Relaxed structures: NbWS4

One point defect at a time was put into a sheet of NbWS4: S vacancy (next to 1 Nb and 2 W); S vacancy (next to 2 Nb and 1 W). The perfect cell has 36 atoms. Its lattice was held, and the atoms relaxed.

A neutral S vacancy (next to 1 Nb and 2 W) in a sheet of NbWS4, 36-atom cell, relaxed in PBEsol (GPAW):
35
Lattice="-5.6137 9.6977 0 -5.6137 -9.6977 0 0 0 16.1476" pbc="T T F"
S -4.685 -8.021 6.453
S -4.671 -4.818 6.507
S -7.529 -3.316 6.477
S -1.903 -3.225 6.536
S -4.604 -1.603 6.487
S -1.884 0 6.545
S -4.604 1.603 6.487
S -1.903 3.225 6.536
S -7.529 3.316 6.477
S -4.671 4.818 6.507
S -4.685 8.021 6.453
S -7.515 0 6.996
W -8.515 -1.796 8
Nb -11.157 0 8.04
W -8.515 1.796 8
Nb -5.613 -6.44 8.078
W -2.841 -4.817 8.074
Nb -5.625 -3.2 8.055
W -2.799 -1.616 8.085
Nb -5.442 0 8.072
W -2.799 1.616 8.085
Nb -5.625 3.2 8.055
W -2.841 4.817 8.074
Nb -5.613 6.44 8.078
S -4.675 -4.812 9.627
S -7.524 -3.248 9.602
S -1.9 -3.231 9.62
S -10.227 -1.607 9.615
S -1.856 0 9.601
S -10.227 1.607 9.615
S -7.524 3.248 9.602
S -1.9 3.231 9.62
S -4.675 4.812 9.627
S -4.638 -1.619 9.655
S -4.638 1.619 9.655

A neutral S vacancy (next to 1 Nb and 2 W) in a sheet of NbWS4, 36-atom cell, relaxed in PBE (CP2K):
35
Lattice="-5.6952 9.8315 0 -5.6952 -9.8315 0 0 0 16.1476" pbc="T T F"
S -4.74 -8.133 6.436
S -4.74 8.133 6.436
S -4.733 -4.881 6.496
S -7.648 -3.361 6.468
S -1.94 -3.267 6.527
S -4.669 -1.621 6.481
S -1.915 0 6.539
S -4.669 1.621 6.481
S -1.94 3.267 6.527
S -7.648 3.361 6.468
S -4.733 4.881 6.496
S -7.64 0 7.034
W -8.647 -1.836 7.999
Nb -11.316 0 8.039
W -8.647 1.836 7.999
Nb -5.693 -6.532 8.073
W -2.884 -4.88 8.07
Nb -5.705 -3.244 8.057
W -2.842 -1.639 8.083
Nb -5.514 0 8.083
W -2.842 1.639 8.083
Nb -5.705 3.244 8.057
W -2.884 4.88 8.07
Nb -5.693 6.532 8.073
S -4.735 -4.881 9.634
S -7.642 -3.299 9.607
S -1.934 -3.274 9.621
S -10.363 -1.629 9.627
S -1.888 0 9.603
S -10.363 1.629 9.627
S -7.642 3.299 9.607
S -1.934 3.274 9.621
S -4.735 4.881 9.634
S -4.695 -1.642 9.669
S -4.695 1.642 9.669

A neutral S vacancy (next to 2 Nb and 1 W) in a sheet of NbWS4, 36-atom cell, relaxed in PBEsol (GPAW):
35
Lattice="-5.6137 9.6977 0 -5.6137 -9.6977 0 0 0 16.1476" pbc="T T F"
S -4.671 -4.859 6.514
S -10.285 -1.606 6.514
S -4.653 -1.621 6.52
S -7.499 0.01 6.516
S -1.888 -0.018 6.541
S -10.259 1.616 6.457
S -4.655 1.616 6.537
S -7.499 3.223 6.516
S -1.888 3.251 6.541
S -4.653 4.854 6.52
S -7.513 -3.243 6.562
S -1.9 -3.222 6.562
Nb -5.567 -6.507 8.038
Nb -11.181 0.041 8.038
W -8.455 1.616 8.011
W -2.828 -4.873 8.062
Nb -5.591 -3.225 8.1
W -8.442 -1.592 8.062
W -2.841 -1.618 8.094
Nb -5.587 -0.022 8.096
W -2.8 1.616 8.067
Nb -5.587 3.254 8.096
W -2.841 4.851 8.094
Nb -5.591 6.458 8.1
S -7.458 -6.478 9.596
S -4.656 -4.918 9.62
S -7.529 -3.216 9.613
S -1.916 -3.25 9.613
S -10.27 -1.547 9.62
S -1.844 0.013 9.596
S -7.582 0.059 9.587
S -4.629 1.616 9.631
S -7.582 3.174 9.587
S -4.651 -1.621 9.668
S -4.651 4.854 9.668

A neutral S vacancy (next to 2 Nb and 1 W) in a sheet of NbWS4, 36-atom cell, relaxed in PBE (CP2K):
35
Lattice="-5.6952 9.8315 0 -5.6952 -9.8315 0 0 0 16.1476" pbc="T T F"
S -4.746 -4.896 6.467
S -7.642 -3.253 6.541
S -1.947 -3.301 6.541
S -4.706 -1.647 6.511
S -7.561 -0.02 6.477
S -1.961 -0.043 6.504
S -4.669 1.639 6.498
S -7.561 3.297 6.477
S -1.961 3.32 6.504
S -4.706 4.925 6.511
S -4.746 8.173 6.467
S -10.405 1.639 6.838
Nb -5.758 -6.449 8.041
Nb -0.062 -0.105 8.041
W -8.395 1.639 7.978
W -2.891 -4.958 8.051
Nb -5.684 -3.277 8.087
W -2.874 -1.665 8.085
W -8.586 -1.596 8.051
Nb -5.642 0.005 8.079
W -2.823 1.639 8.061
Nb -5.642 3.272 8.079
W -2.874 4.942 8.085
Nb -5.684 6.554 8.087
S -1.956 -3.323 9.61
S -7.651 -3.232 9.61
S -7.657 0.034 9.588
S -1.929 -0.011 9.624
S -4.661 1.639 9.642
S -7.657 3.243 9.588
S -1.929 3.288 9.624
S -4.723 -4.957 9.652
S -10.418 -1.597 9.652
S -4.709 -1.646 9.654
S -4.709 4.924 9.654
